Relaxed structures: B6P

One point defect at a time was put into B6P: B vacancy (next to 6 B); B interstitial. The perfect cell has 28 atoms. Its lattice was held, and the atoms relaxed.

A neutral B interstitial in B6P (R-3m), 28-atom cell, relaxed in r2SCAN (VASP):
29
Lattice="-5.9758 0 0 2.9879 -5.1752 0 2.9879 -1.7251 7.8858" pbc="T T T"
B -3.029 -3.516 0.318
B -4.601 -0.793 0.316
B -1.458 -0.794 0.318
P -3.03 -1.701 0.814
B -2.094 -4.613 1.365
B 2.012 -4.612 1.366
B -0.04 -1.056 1.365
B -0.973 -3.966 2.502
B 0.893 -3.966 2.502
B -0.04 -2.349 2.502
P -3.028 -1.702 3.403
B -0.039 -5.011 3.55
B -1.411 -2.636 3.55
B 1.332 -2.636 3.55
B -1.435 -4.232 4.236
B 1.357 -4.234 4.236
B -0.04 -1.817 4.236
P 2.949 -5.153 4.736
B -0.039 -4.478 5.293
B -0.946 -2.904 5.296
B 0.871 -2.902 5.293
B -3.036 -1.697 5.277
B -0.049 -5.704 6.518
B -2.011 -2.289 6.511
B 1.928 -2.281 6.518
P 2.944 -5.15 7.024
B 1.367 -6.062 7.557
B 4.52 -6.059 7.564
B 2.946 -3.328 7.557

A neutral B interstitial in B6P (R-3m), 28-atom cell, relaxed in PBE (GPAW):
29
Lattice="-5.993 0 0 2.9965 -5.1901 0 2.9965 -1.73 7.8948" pbc="T T T"
B -3.038 -3.53 0.32
B -4.618 -0.794 0.319
B -1.459 -0.794 0.32
P -3.038 -1.706 0.818
B -2.102 -4.627 1.369
B 2.02 -4.626 1.369
B -0.041 -1.056 1.369
B -0.975 -3.976 2.504
B 0.894 -3.976 2.504
B -0.04 -2.358 2.504
P -3.037 -1.707 3.391
B -0.04 -5.022 3.555
B -1.413 -2.644 3.555
B 1.333 -2.644 3.555
B -1.437 -4.243 4.24
B 1.357 -4.244 4.24
B -0.041 -1.824 4.24
P 2.957 -5.167 4.738
B -0.04 -4.491 5.3
B -0.951 -2.911 5.301
B 0.872 -2.91 5.3
B -3.042 -1.704 5.278
B -0.045 -5.721 6.525
B -2.018 -2.295 6.521
B 1.935 -2.29 6.525
P 2.954 -5.165 7.036
B 1.369 -6.081 7.568
B 4.538 -6.08 7.572
B 2.955 -3.335 7.568
